Crystal record: Li6MnV2F18 (P1)

The starting structure is that of Li2MnF6 (P321), with the Mn on one of its sites replaced by V.

Method
VASP relaxed the atoms and the lattice in PBE+U, with PBE PAW potentials (Li_sv, F, V_pv, Mn_pv), a 520 eV cutoff, Gaussian smearing of 0.05 eV, U = 3.25 eV on V d, U = 3.9 eV on Mn d and 3×3×5 k-points along the computed cell's own vectors. r2SCAN was run once at that geometry, with no U, from the same starting spins. The spins are collinear and spin–orbit coupling is left out, so no moment has an orbital part. An atom's moment is the part within a sphere round it, so the atoms' moments needn't add up to the cell's. In a test, such moments on V to Ni lay typically 0.2 to 0.4 μB from measured ordered moments. In a test, a search of spin orders like the one below ended with antiparallel spins for three in four known antiferromagnets, and with parallel ones for seven in eight ferromagnets.

Computing times, on virtual CPUs of a shared Intel Xeon server
Method | k-points | Work | Runs | Total CPU time
PBE+U (VASP) | 3×3×5 | 1 cell of 27 atoms, relaxed | 14 | 20 h
r2SCAN (VASP) | 3×3×5 | 1 cell of 27 atoms, fixed geometry | 1 | 4.7 h
A total includes any relaxation, mostly from another method's geometry, and further runs for band edges, spin states, other properties or references, whose cells and meshes can differ.

The relaxed crystal lies within 0.1 Å of the higher symmetry C2. In a test of crystals so near a higher symmetry, about one in twenty had stopped over 1 meV per atom short of its minimum. The PBE+U formation energy is against the pure elements, each relaxed by the same method but with no U on V or Mn. It includes the fitted corrections of Wang et al. (2021) that the Materials Project uses: −0.462 eV for each F, −1.700 eV for each V and −1.668 eV for each Mn. In a test on known compounds, such values lay typically 0.05 eV per atom from measured enthalpies, and over 0.18 in one case of ten. It doesn't show whether the crystal is stable against other compounds.

Structure
The crystal is triclinic (P1). Its 27-atom cell in POSCAR format:
Li6MnV2F18
1.0
8.5604 0.013 -0.0019
-4.2689 7.4917 0.0245
-0.001 0.0148 4.6913
Li F V Mn
6 18 2 1
Direct
0.9954 0.6335 0.003
0.0042 0.2956 0.4811
0.3606 0.3619 0.9884
0.2996 0.0003 0.5005
0.7113 0.7076 0.5155
0.6301 0.9976 0.0015
0.0957 0.8935 0.777
0.2197 0.7639 0.2903
0.1282 0.5537 0.7373
0.4252 0.8765 0.7374
0.2357 0.4559 0.2884
0.1054 0.2055 0.7799
0.2028 0.1056 0.2186
0.4545 0.5764 0.738
0.5428 0.7733 0.2934
0.4536 0.2348 0.7072
0.5744 0.4436 0.2568
0.7936 0.9059 0.78
0.5479 0.1213 0.2611
0.7784 0.544 0.7069
0.901 0.7942 0.217
0.766 0.226 0.7065
0.8781 0.4221 0.259
0.889 0.0944 0.2204
0.3338 0.6668 0.5129
0.6657 0.3318 0.4838
0.9987 0.9998 0.9991

Spin moments in μB, in the same order of atoms:
PBE+U: 0.00 0.00 0.00 0.00 0.00 0.00 0.00 0.00 −0.02 0.01 0.01 0.00 0.00 0.00 −0.01 0.00 0.02 0.00 −0.01 −0.01 0.00 0.02 −0.01 0.00 0.98 −0.98 2.97
r2SCAN: 0.00 0.00 0.00 0.00 0.00 0.00 0.02 −0.02 −0.01 0.00 0.00 0.02 0.02 −0.01 −0.01 −0.01 0.02 0.02 −0.01 −0.02 0.02 0.02 −0.01 0.02 1.00 −0.96 2.82

Results
Property | Method and value
Net spin moment of the 27-atom cell | PBE+U gives 3.00 μB, r2SCAN gives 3.00 μB
Formation energy | PBE+U gives −3.069 eV/atom
Volume | PBE+U gives 11.15 Å³ per atom

In PBE+U the state given has antiparallel spins that don't cancel, and a gap at the computed k-points. Its spins started with sizes of 3 μB on V and 5 μB on Mn. The crystal was first relaxed from a start with parallel spins, and two other patterns of signs were then tried at that geometry. The lower lay 228 meV per atom of Mn or V below the first state, so it was relaxed in its turn and was taken further. The first had parallel spins, with a net moment of 5.00 μB for this cell. An order that wasn't tried may lie lower. While the symmetry was kept, the lowest of these states had partly filled d levels and no gap. So it was relaxed again with no symmetry, which lets the d orbitals fill otherwise. That lowered it by 28 meV per atom, and gave the structure and values here. The orders weren't compared again. Any distortions of under 0.02 Å were then averaged out. The crystal started in the space group P321 and ended in P1. That change may belong to this one state at 0 K, and need not be seen in a sample.